Relaxed structures: Sc3AlN4

The amount of Ti in Sc3AlN4 was varied, by putting it in place of one Sc atom (site 1 of 3) in cells of 32 and 16 atoms. In each cell the atoms and the lattice relaxed.

Sc3AlN4 (Pmmn), relaxed in r2SCAN (VASP):
{"group": "Pmmn", "origin": 2, "cell": {"a": 3.101, "b": 4.461, "c": 12.408}, "sites": [["Al", "2a", 0.25, 0.25, 0.1855], ["N", "2b", 0.25, 0.75, 0.1845], ["N", "2b", 0.25, 0.75, 0.4375], ["N", "2b", 0.25, 0.75, 0.699], ["N", "2b", 0.25, 0.75, 0.9291], ["Sc", "2a", 0.25, 0.25, 0.4341], ["Sc", "2a", 0.25, 0.25, 0.6927], ["Sc", "2a", 0.25, 0.25, 0.9383]]}

Sc3AlN4 (Pmmn), relaxed in MS-B86bl (VASP):
{"group": "Pmmn", "origin": 2, "cell": {"a": 3.123, "b": 4.486, "c": 12.471}, "sites": [["Al", "2a", 0.25, 0.25, 0.1856], ["N", "2b", 0.25, 0.75, 0.1844], ["N", "2b", 0.25, 0.75, 0.4373], ["N", "2b", 0.25, 0.75, 0.6986], ["N", "2b", 0.25, 0.75, 0.9294], ["Sc", "2a", 0.25, 0.25, 0.4343], ["Sc", "2a", 0.25, 0.25, 0.6927], ["Sc", "2a", 0.25, 0.25, 0.9384]]}

Ti substituting for Sc (site 1 of 3) in Sc3AlN4 (Pmmn), 8.33% Ti, relaxed in r2SCAN (VASP):
32
Lattice="-3.0848 4.4376 0 -3.0848 -4.4376 0 3.0848 0 12.3664" pbc="T T T"
N -3.146 -2.219 0.811
Sc -3.085 0 0.754
Sc 0 0 0.754
N -3.024 2.219 0.811
Al -1.542 -2.219 2.332
N -4.627 0.041 2.263
N -1.542 -0.041 2.263
Al -1.542 2.219 2.278
N -3.09 -2.219 3.688
N -3.079 2.219 3.688
Sc -3.085 0 3.805
Sc 0 0 3.805
Sc -1.542 -2.219 5.385
N -4.627 0.001 5.409
N -1.542 -0.001 5.409
Sc -1.542 2.219 5.373
N 0.003 -2.219 6.977
Sc -3.085 0 6.998
Sc 0 0 6.998
N -0.003 2.219 6.977
Sc -1.542 -2.219 8.564
Sc -1.542 2.219 8.574
N -1.542 0.007 8.678
N 1.542 -0.007 8.678
Al -3.085 0 10.07
Al 0 0 10.07
N -0.043 -2.219 10.152
N 0.043 2.219 10.152
N -1.542 -0.058 11.479
N 1.542 0.058 11.479
Ti -1.542 -2.219 11.565
Sc -1.542 2.219 11.626

Ti substituting for Sc (site 1 of 3) in Sc3AlN4 (Pmmn), 8.33% Ti, relaxed in PBEsol (Quantum ESPRESSO):
32
Lattice="-3.067 4.4029 0 -3.067 -4.4029 0 3.067 0 12.27" pbc="T T T"
Sc -3.067 0 0.747
Sc 0 0 0.747
N -3.124 -2.201 0.791
N -3.01 2.201 0.791
N -4.6 0.033 2.248
N -1.533 -0.033 2.248
Al -1.533 -2.201 2.311
Al -1.533 2.201 2.269
N -3.072 -2.201 3.676
N -3.062 2.201 3.676
Sc -3.067 0 3.783
Sc 0 0 3.783
Sc -1.533 -2.201 5.343
Sc -1.533 2.201 5.333
N -4.6 0.001 5.367
N -1.533 -0.001 5.367
N 0.003 -2.201 6.924
Sc -3.067 0 6.942
Sc 0 0 6.942
N -0.003 2.201 6.924
Sc -1.533 -2.201 8.492
Sc -1.533 2.201 8.499
N -1.533 0.006 8.594
N 1.533 -0.006 8.594
Al -3.067 0 9.987
Al 0 0 9.987
N -0.042 -2.201 10.068
N 0.042 2.201 10.068
N -1.533 -0.057 11.402
N 1.533 0.057 11.402
Ti -1.533 -2.201 11.485
Sc -1.533 2.201 11.532

Ti substituting for Sc (site 1 of 3) in Sc3AlN4 (Pmmn), 8.33% Ti, relaxed in MS-B86bl (VASP):
32
Lattice="-3.1032 4.4624 0 -3.1032 -4.4624 0 3.1032 0 12.4235" pbc="T T T"
N -3.169 -2.231 0.807
Sc -3.103 0 0.756
Sc 0 0 0.756
N -3.037 2.231 0.807
Al -1.552 -2.231 2.347
N -4.655 0.043 2.273
N -1.552 -0.043 2.273
Al -1.552 2.231 2.286
N -3.109 -2.231 3.707
N -3.098 2.231 3.707
Sc -3.103 0 3.821
Sc 0 0 3.821
Sc -1.552 -2.231 5.411
N -4.655 0.001 5.432
N -1.552 -0.001 5.432
Sc -1.552 2.231 5.397
N 0.003 -2.231 7.011
Sc -3.103 0 7.032
Sc 0 0 7.032
N -0.003 2.231 7.011
Sc -1.552 -2.231 8.607
Sc -1.552 2.231 8.615
N -1.552 0.007 8.716
N 1.552 -0.007 8.716
Al -3.103 0 10.117
Al 0 0 10.117
N -0.043 -2.231 10.199
N 0.043 2.231 10.199
N -1.552 -0.058 11.534
N 1.552 0.058 11.534
Ti -1.552 -2.231 11.622
Sc -1.552 2.231 11.68

Ti substituting for Sc (site 1 of 3) in Sc3AlN4 (Pmmn), 16.7% Ti, relaxed in r2SCAN (VASP):
16
Lattice="3.0669 0 0 0 4.4184 0 0 0 12.3342" pbc="T T T"
Sc 0 0 0.73
N 0 2.209 0.771
N 1.533 0 2.246
Al 1.533 2.209 2.296
N 0 2.209 3.662
Sc 0 0 3.786
N 1.533 0 5.396
Sc 1.533 2.209 5.374
Sc 0 0 6.986
N 0 2.209 6.965
Sc 1.533 2.209 8.572
N 1.533 0 8.672
Al 0 0 10.047
N 0 2.209 10.164
N 1.533 0 11.438
Ti 1.533 2.209 11.57

Ti substituting for Sc (site 1 of 3) in Sc3AlN4 (Pmmn), 16.7% Ti, relaxed in PBEsol (Quantum ESPRESSO):
16
Lattice="3.0495 0 0 0 4.3824 0 0 0 12.2454" pbc="T T T"
Sc 0 0 0.725
N 0 2.191 0.751
N 1.525 0 2.233
Al 1.525 2.191 2.285
N 0 2.191 3.654
Sc 0 0 3.769
Sc 1.525 2.191 5.339
N 1.525 0 5.357
Sc 0 0 6.933
N 0 2.191 6.915
Sc 1.525 2.191 8.504
N 1.525 0 8.594
Al 0 0 9.967
N 0 2.191 10.084
N 1.525 0 11.367
Ti 1.525 2.191 11.487

Ti substituting for Sc (site 1 of 3) in Sc3AlN4 (Pmmn), 16.7% Ti, relaxed in MS-B86bl (VASP):
16
Lattice="3.0857 0 0 0 4.4425 0 0 0 12.3901" pbc="T T T"
Sc 0 0 0.729
N 0 2.221 0.77
N 1.543 0 2.256
Al 1.543 2.221 2.307
N 0 2.221 3.685
Sc 0 0 3.803
N 1.543 0 5.419
Sc 1.543 2.221 5.399
Sc 0 0 7.018
N 0 2.221 6.999
Sc 1.543 2.221 8.612
N 1.543 0 8.706
Al 0 0 10.091
N 0 2.221 10.209
N 1.543 0 11.49
Ti 1.543 2.221 11.624
